Monoclinic Ba2WAuO6 from first principles

Ba2WAuO6 was derived from Ba2WAgO6 (C2/m) by replacing Ag by Au.

VASP relaxed the cell in r2SCAN, with PBE PAW potentials (O, Ba_sv_GW, W_sv, Au), a 520 eV cutoff, Gaussian smearing of 0.1 eV. A copy was also relaxed with the machine-learned potential PET-OMat-S.

Computing times, on virtual CPUs of a shared Intel Xeon server
Method | k-points | One run
r2SCAN (VASP) | 7×7×7 | not given
r2SCAN (GPAW) | 7×7×7 | 8.7 min on 8 CPUs
HSE06 (VASP) | 6×6×6 | not given
PET-OMat-S | n/a | under 1 s on 1 CPU
One run is the wall time to compute the 10-atom cell from scratch, at fixed geometry with those k-points, plus any analysis of its bands, orbitals and charges, which differs between methods. HSE06 (VASP) takes its exact exchange from every second k-point along each axis.

A machine-learned potential finds that this structure, once disturbed, distorts and gains at least 36 meV per atom. The density of states is a broadened average over interpolated bands, and can be 20% or more from the value at the Fermi level itself.

{"space_group": "C2/m (No. 12)", "abc_angstrom": [10.842, 5.619, 5.671], "angles": [90, 118.24, 90], "sites": [["O", "4i", 0.3066, 0, 0.2399], ["O", "8j", 0.0434, 0.2571, 0.3069], ["Au", "2a", 0, 0, 0], ["Ba", "4i", 0.2437, 0, 0.7319], ["W", "2d", 0, 0.5, 0.5]]}

Property | r2SCAN | PET-OMat-S
Formation energy (eV/atom) | −2.300 | n/a
Volume per atom (Å³) | 15.22 | 16.14
Density of states at E_F (states/eV per atom) | 0.23 | n/a

It has no band gap in r2SCAN, and the states at the Fermi level are mainly Au d and O p. It has none in HSE06 either.

At 0 K, PET-OMat-S finds it unstable against strain.